TaNb5Co4Cu2 (I4/mmm)

TaNb5Co4Cu2 was derived from Ti3Co2Cu (P4/mmm) by replacing Ti by Ta, then replacing 83.3% of the Ta by Nb in an ordered pattern.

Method
We optimised the atoms and lattice with plane-wave r2SCAN in our DFT code, keeping the symmetry. For comparison we relaxed it with the hybrid HSE06 (our DFT code) and PBEsol (our DFT code).

Computing times, on virtual CPUs of a shared AMD EPYC server
Method | k-points | One run
r2SCAN (our DFT code) | 9×9×9 | 2.1 min on 1 CPU
r2SCAN (VASP) | 9×9×9 | not given
PBEsol (our DFT code) | 9×9×9 | 94 s on 1 CPU
r2SCAN (our DFT code, second run) | 9×9×9 | 85 s on 1 CPU
HSE12s (our DFT code) | 9×9×9 | 2.3 min on 16 CPUs
HSE06 (our DFT code) | 9×9×9 | 65 s on 16 CPUs
One run is the wall time to compute the 12-atom cell from scratch, at fixed geometry with those k-points, plus any analysis of its bands, orbitals and charges, which differs between methods.

The properties listed below are for a state with no moment on Co. HSE06 tends to make a metal's bands too wide and its moments too large, so a GGA is often nearer to measurement. The density of states is a broadened average over interpolated bands, and can be 20% or more from the value at the Fermi level itself. The k-mesh alone can make changes of about 3% in the density of states, so its trend here is hardly resolved.

Structure
data_TaNb5Co4Cu2
_symmetry_space_group_name_H-M 'I4/mmm'
_symmetry_Int_Tables_number 139
_cell_length_a 3.896
_cell_length_b 3.896
_cell_length_c 22.419
_cell_angle_alpha 90
_cell_angle_beta 90
_cell_angle_gamma 90
loop_
_atom_site_label
_atom_site_fract_x
_atom_site_fract_y
_atom_site_fract_z
Nb1 0 0 0
Ta1 0 0 0.5
Nb2 0 0 0.1615
Nb3 0 0 0.3397
Co1 0 0.5 0.0811
Cu1 0 0.5 0.25

Stability
At 0 K, PBEsol finds no imaginary vibration at the zone centre. In r2SCAN it is unstable against its elements.

Properties
Property | r2SCAN | HSE06 | PBEsol
Formation energy (eV/atom) | 0.064 | 0.232 | −0.034
Volume per atom (Å³) | 14.18 | 14.11 | 13.92
Density of states within 0.4 eV of E_F (states/eV per atom) | 0.98 | 0.72 | 1.03

It has no band gap in r2SCAN, and the states at the Fermi level are mainly Nb d and Co d. It has none in HSE12s or HSE06 either.